Relaxed structures: In2HfZrSi2

Hydrostatic pressure was applied to In2HfZrSi2. The atoms and the lattice relaxed at each pressure.

In2HfZrSi2 (P-3m1), at 2 GPa, relaxed in PBE (VASP):
{"group": "P-3m1", "cell": {"a": 4.782, "c": 5.79}, "sites": [["Hf", "1a", 0, 0, 0], ["In", "2d", "1/3", "2/3", 0.2514], ["Si", "2d", "1/3", "2/3", 0.7567], ["Zr", "1b", 0, 0, 0.5]]}

In2HfZrSi2 (P-3m1), at 4 GPa, relaxed in PBE (VASP):
{"group": "P-3m1", "cell": {"a": 4.75, "c": 5.763}, "sites": [["Hf", "1a", 0, 0, 0], ["In", "2d", "1/3", "2/3", 0.2512], ["Si", "2d", "1/3", "2/3", 0.7563], ["Zr", "1b", 0, 0, 0.5]]}

In2HfZrSi2 (P-3m1), at 6 GPa, relaxed in PBE (VASP):
{"group": "P-3m1", "cell": {"a": 4.721, "c": 5.738}, "sites": [["Hf", "1a", 0, 0, 0], ["In", "2d", "1/3", "2/3", 0.2513], ["Si", "2d", "1/3", "2/3", 0.7562], ["Zr", "1b", 0, 0, 0.5]]}

In2HfZrSi2 (P-3m1), at 8 GPa, relaxed in PBE (VASP):
{"group": "P-3m1", "cell": {"a": 4.694, "c": 5.713}, "sites": [["Hf", "1a", 0, 0, 0], ["In", "2d", "1/3", "2/3", 0.2514], ["Si", "2d", "1/3", "2/3", 0.7561], ["Zr", "1b", 0, 0, 0.5]]}
